Relaxed structures: ZrCo3Ge2Si2

In ZrCo3Ge2Si2, every Co atom was replaced by Ru, Pd or Pt. Each began in the structure of ZrCo3Ge2Si2, and the atoms and the lattice relaxed within its symmetry.

ZrCo3Ge2Si2 (Pm), relaxed in PBEsol (our DFT code):
{"group": "Pm", "cell": {"a": 4.826, "b": 3.753, "c": 5.993, "beta": 97.9}, "sites": [["Co", "1a", 0.7482, 0, 0.0299], ["Co", "1b", 0.0879, 0.5, 0.9014], ["Co", "1b", 0.2823, 0.5, 0.5073], ["Ge", "1a", 0.2891, 0, 0.7601], ["Ge", "1a", 0.2993, 0, 0.2146], ["Si", "1b", 0.6222, 0.5, 0.826], ["Si", "1b", 0.8955, 0.5, 0.2308], ["Zr", "1a", 0.7754, 0, 0.5299]]}

ZrCo3Ge2Si2 (Pm), relaxed in SG4 (VASP):
{"group": "Pm", "cell": {"a": 4.799, "b": 3.763, "c": 5.995, "beta": 97.73}, "sites": [["Co", "1a", 0.7523, 0, 0.0301], ["Co", "1b", 0.0917, 0.5, 0.903], ["Co", "1b", 0.2826, 0.5, 0.5061], ["Ge", "1a", 0.2894, 0, 0.7591], ["Ge", "1a", 0.2969, 0, 0.2129], ["Si", "1b", 0.621, 0.5, 0.8277], ["Si", "1b", 0.8916, 0.5, 0.2313], ["Zr", "1a", 0.7745, 0, 0.5297]]}

ZrRu3Ge2Si2 (Pm), unstable to distortion according to a learned potential, relaxed in PBEsol (our DFT code):
{"group": "Pm", "cell": {"a": 4.771, "b": 4.168, "c": 5.929, "beta": 97.91}, "sites": [["Ge", "1a", 0.2846, 0, 0.2128], ["Ge", "1a", 0.3053, 0, 0.7516], ["Ru", "1a", 0.7561, 0, 0.0375], ["Ru", "1b", 0.1275, 0.5, 0.932], ["Ru", "1b", 0.3017, 0.5, 0.4617], ["Si", "1b", 0.6283, 0.5, 0.8166], ["Si", "1b", 0.8032, 0.5, 0.2506], ["Zr", "1a", 0.7933, 0, 0.5372]]}

ZrRu3Ge2Si2 (Pm), unstable to distortion according to a learned potential, relaxed in SG4 (VASP):
{"group": "Pm", "cell": {"a": 4.759, "b": 4.176, "c": 5.909, "beta": 97.68}, "sites": [["Ge", "1a", 0.2843, 0, 0.2132], ["Ge", "1a", 0.3072, 0, 0.7517], ["Ru", "1a", 0.7581, 0, 0.0377], ["Ru", "1b", 0.1283, 0.5, 0.9319], ["Ru", "1b", 0.3014, 0.5, 0.4601], ["Si", "1b", 0.6275, 0.5, 0.817], ["Si", "1b", 0.7974, 0.5, 0.2509], ["Zr", "1a", 0.7956, 0, 0.5377]]}

ZrPd3Ge2Si2 (Pm), relaxed in PBEsol (our DFT code):
{"group": "Pm", "cell": {"a": 4.952, "b": 4.025, "c": 6.388, "beta": 97.54}, "sites": [["Ge", "1a", 0.2944, 0, 0.2156], ["Ge", "1a", 0.297, 0, 0.7367], ["Pd", "1a", 0.7474, 0, 0.037], ["Pd", "1b", 0.1155, 0.5, 0.9295], ["Pd", "1b", 0.2911, 0.5, 0.476], ["Si", "1b", 0.6251, 0.5, 0.8116], ["Si", "1b", 0.8475, 0.5, 0.2563], ["Zr", "1a", 0.782, 0, 0.5372]]}

ZrPd3Ge2Si2 (Pm), relaxed in SG4 (VASP):
{"group": "Pm", "cell": {"a": 4.926, "b": 4.046, "c": 6.357, "beta": 97.2}, "sites": [["Ge", "1a", 0.2916, 0, 0.2167], ["Ge", "1a", 0.2987, 0, 0.7379], ["Pd", "1a", 0.7495, 0, 0.0356], ["Pd", "1b", 0.1178, 0.5, 0.9296], ["Pd", "1b", 0.2907, 0.5, 0.4763], ["Si", "1b", 0.6245, 0.5, 0.8125], ["Si", "1b", 0.8436, 0.5, 0.2551], ["Zr", "1a", 0.7837, 0, 0.5363]]}

ZrPt3Ge2Si2 (Pm), relaxed in PBEsol (our DFT code):
{"group": "Pm", "cell": {"a": 6.26, "b": 3.772, "c": 6.339, "beta": 115.29}, "sites": [["Ge", "1a", 0.2633, 0, 0.6604], ["Ge", "1a", 0.3317, 0, 0.1423], ["Pt", "1a", 0.6843, 0, 0.0629], ["Pt", "1b", 0.0327, 0.5, 0.9783], ["Pt", "1b", 0.357, 0.5, 0.432], ["Si", "1b", 0.6222, 0.5, 0.8175], ["Si", "1b", 0.9166, 0.5, 0.3221], ["Zr", "1a", 0.7922, 0, 0.5845]]}

ZrPt3Ge2Si2 (Pm), relaxed in SG4 (VASP):
{"group": "Pm", "cell": {"a": 6.228, "b": 3.773, "c": 6.31, "beta": 114.98}, "sites": [["Ge", "1a", 0.2621, 0, 0.6592], ["Ge", "1a", 0.3315, 0, 0.1403], ["Pt", "1a", 0.6886, 0, 0.0642], ["Pt", "1b", 0.0326, 0.5, 0.9781], ["Pt", "1b", 0.3578, 0.5, 0.4308], ["Si", "1b", 0.6197, 0.5, 0.8183], ["Si", "1b", 0.9177, 0.5, 0.3243], ["Zr", "1a", 0.79, 0, 0.5848]]}

ZrPt3Ge2Si2 (Pm), relaxed in r2SCAN (our DFT code):
{"group": "Pm", "cell": {"a": 6.336, "b": 3.781, "c": 6.412, "beta": 116.01}, "sites": [["Ge", "1a", 0.2708, 0, 0.6625], ["Ge", "1a", 0.3293, 0, 0.1427], ["Pt", "1a", 0.6758, 0, 0.0616], ["Pt", "1b", 0.0303, 0.5, 0.9807], ["Pt", "1b", 0.3562, 0.5, 0.4344], ["Si", "1b", 0.6237, 0.5, 0.8176], ["Si", "1b", 0.9142, 0.5, 0.3159], ["Zr", "1a", 0.7997, 0, 0.5845]]}

ZrPd3Ge2Si2 (Pm), held on the lattice of ZrCo3Ge2Si2, relaxed in PBEsol (our DFT code):
{"group": "Pm", "cell": {"a": 4.826, "b": 3.753, "c": 5.993, "beta": 97.9}, "sites": [["Ge", "1a", 0.2954, 0, 0.7313], ["Ge", "1a", 0.3132, 0, 0.205], ["Pd", "1a", 0.7645, 0, 0.0399], ["Pd", "1b", 0.1232, 0.5, 0.9378], ["Pd", "1b", 0.2846, 0.5, 0.4594], ["Si", "1b", 0.62, 0.5, 0.8124], ["Si", "1b", 0.818, 0.5, 0.2681], ["Zr", "1a", 0.781, 0, 0.5461]]}

ZrPd3Ge2Si2 (Pm), held on the lattice of ZrCo3Ge2Si2, relaxed in SG4 (VASP):
{"group": "Pm", "cell": {"a": 4.8, "b": 3.762, "c": 5.995, "beta": 97.74}, "sites": [["Ge", "1a", 0.2975, 0, 0.7323], ["Ge", "1a", 0.3113, 0, 0.2062], ["Pd", "1a", 0.7664, 0, 0.0393], ["Pd", "1b", 0.1255, 0.5, 0.938], ["Pd", "1b", 0.2835, 0.5, 0.4598], ["Si", "1b", 0.6212, 0.5, 0.8123], ["Si", "1b", 0.8122, 0.5, 0.2667], ["Zr", "1a", 0.7825, 0, 0.5454]]}

ZrPd3Ge2Si2 (Pm), held on the lattice of ZrCo3Ge2Si2, relaxed in r2SCAN (our DFT code):
{"group": "Pm", "cell": {"a": 4.935, "b": 3.725, "c": 6.014, "beta": 98.62}, "sites": [["Ge", "1a", 0.2937, 0, 0.7359], ["Ge", "1a", 0.317, 0, 0.2053], ["Pd", "1a", 0.7474, 0, 0.0381], ["Pd", "1b", 0.1142, 0.5, 0.942], ["Pd", "1b", 0.2881, 0.5, 0.4603], ["Si", "1b", 0.6202, 0.5, 0.8067], ["Si", "1b", 0.8373, 0.5, 0.2665], ["Zr", "1a", 0.7821, 0, 0.5452]]}
